Relaxed structures: Nb4AsP3

One point defect at a time was put into Nb4AsP3: As-on-P antisite (site 1 of 3); P-on-As antisite; Nb vacancy (next to 2 As and 4 P). The perfect cell has 32 atoms. Its lattice was held, and the atoms relaxed.

Nb4AsP3 (Pc), relaxed in r2SCAN:
{"group": "Pc", "cell": {"a": 9.183, "b": 4.767, "c": 6.239, "beta": 106.45}, "sites": [["As", "2a", 0.4579, 0.3786, 0.1252], ["Nb", "2a", 0.0003, 0.1258, 0.9997], ["Nb", "2a", 0.2431, 0.3701, 0.7462], ["Nb", "2a", 0.5027, 0.1196, 0.5024], ["Nb", "2a", 0.7544, 0.3746, 0.2514], ["P", "2a", 0.2085, 0.1264, 0.3734], ["P", "2a", 0.7102, 0.1252, 0.8742], ["P", "2a", 0.9577, 0.3737, 0.6232]]}

Nb4AsP3 (Pc), relaxed in PBEsol:
{"group": "Pc", "cell": {"a": 9.1, "b": 4.739, "c": 6.158, "beta": 106.03}, "sites": [["As", "2a", 0.458, 0.3789, 0.1247], ["Nb", "2a", 0.0003, 0.1257, 0.0002], ["Nb", "2a", 0.2429, 0.3701, 0.7467], ["Nb", "2a", 0.5025, 0.1195, 0.5029], ["Nb", "2a", 0.7541, 0.3744, 0.2518], ["P", "2a", 0.2088, 0.1266, 0.3729], ["P", "2a", 0.7104, 0.1255, 0.8738], ["P", "2a", 0.9578, 0.3736, 0.6228]]}

Nb4AsP3 (Pc), relaxed in r2SCAN+rVV10:
{"group": "Pc", "cell": {"a": 9.162, "b": 4.759, "c": 6.221, "beta": 106.37}, "sites": [["As", "2a", 0.458, 0.3786, 0.1251], ["Nb", "2a", 0.0003, 0.1258, 0.9998], ["Nb", "2a", 0.2431, 0.3702, 0.7463], ["Nb", "2a", 0.5026, 0.1197, 0.5024], ["Nb", "2a", 0.7543, 0.3746, 0.2515], ["P", "2a", 0.2085, 0.1264, 0.3734], ["P", "2a", 0.7102, 0.1253, 0.8742], ["P", "2a", 0.9577, 0.3737, 0.6231]]}

A neutral As-on-P antisite (site 1 of 3) in Nb4AsP3 (Pc), 32-atom cell, relaxed in r2SCAN:
32
Lattice="-1.7701 4.7668 5.9829 -1.7701 -4.7668 5.9829 9.1831 0 0.0055" pbc="T T T"
P 5.855 -0.606 2.236
P 1.256 0.608 2.228
Nb -0.882 -0.595 2.991
Nb 3.725 0.569 3.007
As 3.085 -1.802 3.738
P 7.694 1.788 3.73
As 3.109 2.958 3.751
Nb 0.907 -2.999 4.466
Nb 5.572 -1.791 4.463
Nb 0.916 1.767 4.462
Nb 5.6 2.98 4.504
P 0.372 -0.597 5.23
P 4.982 0.592 5.229
P 0.378 4.164 5.23
Nb -1.761 -4.202 5.971
Nb 2.846 -0.572 6
Nb -1.753 0.637 5.973
Nb 2.843 4.192 5.999
As 2.213 -2.968 6.727
As 6.807 -1.778 6.722
As 2.212 1.801 6.734
P 6.803 2.986 6.732
Nb 4.68 -3.003 7.503
Nb 0.067 -1.757 7.472
Nb 4.711 1.779 7.49
Nb 0.024 3.003 7.457
P 4.087 -0.601 8.232
P -0.518 0.604 8.222
Nb -2.654 -0.579 9.005
Nb 1.955 0.57 8.993
P 5.915 1.789 9.721
P 3.202 0.596 11.219

A neutral As-on-P antisite (site 1 of 3) in Nb4AsP3 (Pc), 32-atom cell, relaxed in PBEsol:
32
Lattice="-1.7288 4.7394 5.9102 -1.7288 -4.7394 5.9102 9.0995 0 0.044" pbc="T T T"
P 5.814 -0.605 2.233
P 1.257 0.606 2.205
Nb -0.863 -0.591 2.959
Nb 3.702 0.565 2.992
As 3.072 -1.793 3.707
P 7.642 1.778 3.718
As 3.1 2.939 3.72
Nb 0.914 -2.982 4.425
Nb 5.535 -1.78 4.44
Nb 0.925 1.757 4.42
Nb 5.566 2.964 4.481
P 0.394 -0.594 5.172
P 4.962 0.589 5.19
P 0.401 4.139 5.172
Nb -1.722 -4.178 5.901
Nb 2.844 -0.568 5.95
Nb -1.713 0.634 5.904
Nb 2.841 4.169 5.948
As 2.223 -2.95 6.659
As 6.775 -1.767 6.673
As 2.221 1.792 6.667
P 6.769 2.969 6.687
Nb 4.666 -2.987 7.442
Nb 0.096 -1.746 7.394
Nb 4.696 1.767 7.43
Nb 0.053 2.986 7.379
P -0.475 0.602 8.127
P 4.087 -0.599 8.157
Nb -2.594 -0.575 8.899
Nb 1.972 0.566 8.906
P 5.902 1.779 9.638
P 3.223 0.593 11.107

A neutral As-on-P antisite (site 1 of 3) in Nb4AsP3 (Pc), 32-atom cell, relaxed in r2SCAN+rVV10:
32
Lattice="-1.7614 4.759 5.966 -1.7614 -4.759 5.966 9.1623 0 0.0126" pbc="T T T"
P 5.843 -0.606 2.235
P 1.255 0.607 2.223
Nb -0.878 -0.594 2.983
Nb 3.718 0.568 3.002
As 3.081 -1.799 3.73
P 7.68 1.785 3.726
As 3.105 2.953 3.743
Nb 0.909 -2.994 4.456
Nb 5.562 -1.788 4.456
Nb 0.918 1.764 4.452
Nb 5.59 2.975 4.497
P 0.376 -0.596 5.216
P 4.975 0.591 5.219
P 0.382 4.157 5.217
Nb -1.753 -4.195 5.954
Nb 2.844 -0.571 5.987
Nb -1.745 0.636 5.956
Nb 2.841 4.185 5.986
As 2.213 -2.963 6.711
As 6.798 -1.775 6.709
As 2.213 1.798 6.718
P 6.793 2.981 6.72
Nb 0.031 2.997 7.439
Nb 4.675 -2.998 7.487
Nb 0.073 -1.754 7.453
Nb 4.705 1.776 7.474
P 4.084 -0.6 8.213
P -0.51 0.603 8.2
Nb -2.641 -0.578 8.98
Nb 1.957 0.569 8.971
P 5.91 1.787 9.7
P 3.204 0.595 11.192

A neutral P-on-As antisite in Nb4AsP3 (Pc), 32-atom cell, relaxed in r2SCAN:
32
Lattice="-1.7701 4.7668 5.9829 -1.7701 -4.7668 5.9829 9.1831 0 0.0055" pbc="T T T"
P 5.849 -0.595 2.24
P 1.255 0.604 2.235
Nb -0.883 -0.595 2.991
Nb 3.718 0.608 3.021
As 3.104 -1.804 3.733
P 7.695 1.787 3.739
P 3.098 2.963 3.746
Nb 0.913 -2.995 4.466
Nb 5.6 -1.785 4.5
Nb 0.945 1.786 4.457
Nb 5.56 2.976 4.487
P 0.373 -0.594 5.233
P 4.972 0.593 5.243
Nb -1.765 -4.167 5.98
Nb 2.841 -0.576 5.997
Nb -1.765 0.601 5.981
Nb 2.843 4.173 5.965
As 2.221 -2.974 6.728
P 6.821 -1.783 6.73
As 2.211 1.796 6.742
P 6.798 2.989 6.719
Nb 4.717 -2.983 7.491
Nb 0.053 -1.762 7.491
Nb 4.708 1.785 7.495
Nb 0.023 3.004 7.452
P 4.086 -0.603 8.223
P -0.525 0.607 8.222
Nb 6.528 -0.598 8.977
Nb 1.942 0.531 9
P 5.923 1.784 9.718
P -1.4 -0.599 11.204
P 3.205 0.595 11.215

A neutral P-on-As antisite in Nb4AsP3 (Pc), 32-atom cell, relaxed in PBEsol:
32
Lattice="-1.7288 4.7394 5.9102 -1.7288 -4.7394 5.9102 9.0995 0 0.044" pbc="T T T"
P 5.807 -0.592 2.238
P 1.256 0.601 2.213
Nb -0.865 -0.591 2.958
Nb 3.695 0.603 3.007
As 3.095 -1.795 3.7
P 7.641 1.777 3.729
P 3.087 2.944 3.716
Nb 0.922 -2.977 4.424
Nb 0.952 1.775 4.416
Nb 5.565 -1.774 4.478
Nb 5.524 2.959 4.463
P 0.395 -0.591 5.175
P 4.952 0.59 5.205
Nb -1.725 -4.143 5.91
Nb 2.839 -0.573 5.946
Nb -1.725 0.598 5.912
Nb 2.839 4.149 5.916
As 2.231 -2.957 6.66
P 6.789 -1.772 6.683
As 2.22 1.786 6.675
P 6.764 2.973 6.671
Nb 4.703 -2.967 7.432
Nb 0.082 -1.751 7.413
Nb 4.693 1.774 7.436
Nb 0.051 2.987 7.373
P 4.086 -0.6 8.148
P -0.482 0.605 8.127
Nb 6.504 -0.594 8.91
Nb 1.959 0.527 8.913
P 5.911 1.774 9.634
P -1.337 -0.595 11.072
P 3.226 0.592 11.103

A neutral P-on-As antisite in Nb4AsP3 (Pc), 32-atom cell, relaxed in r2SCAN+rVV10:
32
Lattice="-1.7614 4.759 5.966 -1.7614 -4.759 5.966 9.1623 0 0.0126" pbc="T T T"
P 5.838 -0.594 2.239
P 1.254 0.603 2.23
Nb -0.879 -0.594 2.983
Nb 3.711 0.606 3.017
As 3.101 -1.801 3.725
P 7.68 1.784 3.735
P 3.095 2.958 3.738
Nb 0.946 1.783 4.447
Nb 0.915 -2.99 4.456
Nb 5.59 -1.782 4.493
Nb 5.55 2.971 4.48
P 0.377 -0.593 5.219
P 4.965 0.593 5.233
Nb -1.756 -4.16 5.964
Nb 2.839 -0.576 5.984
Nb -1.756 0.6 5.965
Nb 2.84 4.166 5.953
As 2.221 -2.969 6.711
P 6.811 -1.78 6.718
As 2.211 1.793 6.725
P 6.788 2.984 6.706
Nb 0.029 2.998 7.434
Nb 4.711 -2.979 7.476
Nb 0.059 -1.759 7.472
Nb 4.702 1.782 7.48
P 4.083 -0.602 8.205
P -0.517 0.606 8.2
Nb 6.52 -0.597 8.96
Nb 1.944 0.531 8.979
P 5.917 1.781 9.697
P -1.387 -0.598 11.173
P 3.207 0.595 11.188

A neutral Nb vacancy (next to 2 As and 4 P) in Nb4AsP3 (Pc), 32-atom cell, relaxed in r2SCAN:
31
Lattice="-1.7701 4.7668 5.9829 -1.7701 -4.7668 5.9829 9.1831 0 0.0055" pbc="T T T"
P 5.85 -0.597 2.243
P 1.267 0.563 2.202
Nb -0.863 -0.583 2.994
Nb 3.74 0.564 3.022
P 7.705 1.792 3.735
As 3.098 -1.806 3.755
Nb 0.928 -3.015 4.447
Nb 0.945 1.699 4.448
Nb 5.606 -1.789 4.517
Nb 5.584 2.985 4.499
P 0.325 -0.587 5.239
P 4.959 -4.169 5.255
P 4.975 0.6 5.252
Nb 7.404 -4.18 5.995
Nb 2.841 -0.574 5.988
Nb -1.755 0.594 5.985
Nb 2.829 4.221 6.002
P 6.838 -1.809 6.719
As 2.229 1.795 6.735
P 6.798 2.984 6.734
As 2.138 -2.934 6.81
Nb 4.696 -2.972 7.483
Nb 4.718 1.786 7.503
Nb 0.032 2.999 7.452
P 4.068 -0.588 8.223
P -0.474 0.623 8.207
Nb 6.539 -0.57 8.924
Nb 1.954 0.583 9.011
As 1.311 -1.787 9.684
P 5.948 1.772 9.736
P -1.417 -0.602 11.171

A neutral Nb vacancy (next to 2 As and 4 P) in Nb4AsP3 (Pc), 32-atom cell, relaxed in PBEsol:
31
Lattice="-1.7288 4.7394 5.9102 -1.7288 -4.7394 5.9102 9.0995 0 0.044" pbc="T T T"
P 5.813 -0.592 2.239
P 1.275 0.584 2.179
Nb -0.843 -0.58 2.963
Nb 3.72 0.553 3.012
As 3.086 -1.799 3.727
P 7.644 1.783 3.726
Nb 0.938 -3.005 4.404
Nb 0.946 1.692 4.412
Nb 5.579 -1.776 4.496
Nb 5.539 2.969 4.472
P 4.939 -4.141 5.216
P 0.342 -0.602 5.21
P 4.952 0.597 5.216
Nb 2.837 -0.569 5.944
Nb -1.723 0.597 5.914
Nb 2.823 4.2 5.946
Nb 7.362 -4.158 5.957
P 6.836 -1.799 6.679
As 2.241 1.795 6.664
P 6.767 2.971 6.687
As 2.12 -2.907 6.756
Nb 4.683 -2.951 7.425
Nb 4.705 1.778 7.44
Nb 0.06 2.981 7.375
P 4.077 -0.585 8.148
P -0.424 0.595 8.099
Nb -2.578 -0.576 8.817
Nb 1.981 0.581 8.921
As 1.319 -1.777 9.548
P 5.938 1.76 9.644
P -1.354 -0.609 11.043

A neutral Nb vacancy (next to 2 As and 4 P) in Nb4AsP3 (Pc), 32-atom cell, relaxed in r2SCAN+rVV10:
31
Lattice="-1.7614 4.759 5.966 -1.7614 -4.759 5.966 9.1623 0 0.0126" pbc="T T T"
P 5.839 -0.595 2.241
P 1.268 0.569 2.195
Nb -0.858 -0.582 2.987
Nb 3.734 0.562 3.018
As 3.094 -1.803 3.748
P 7.689 1.789 3.732
Nb 0.929 -3.011 4.437
Nb 0.946 1.696 4.438
Nb 5.598 -1.785 4.511
Nb 5.572 2.98 4.492
P 4.952 -4.162 5.245
P 0.328 -0.591 5.232
P 4.967 0.599 5.242
Nb 7.392 -4.174 5.984
Nb 2.837 -0.573 5.976
Nb -1.748 0.594 5.969
Nb 2.826 4.215 5.988
P 6.836 -1.807 6.709
As 2.23 1.794 6.719
P 6.788 2.98 6.721
As 2.132 -2.927 6.796
Nb 0.038 2.994 7.434
Nb 4.691 -2.966 7.468
Nb 4.713 1.784 7.487
P 4.067 -0.588 8.204
P -0.463 0.614 8.182
Nb 6.532 -0.57 8.907
Nb 1.958 0.583 8.989
As 1.311 -1.783 9.652
P 5.943 1.769 9.714
P -1.404 -0.603 11.14
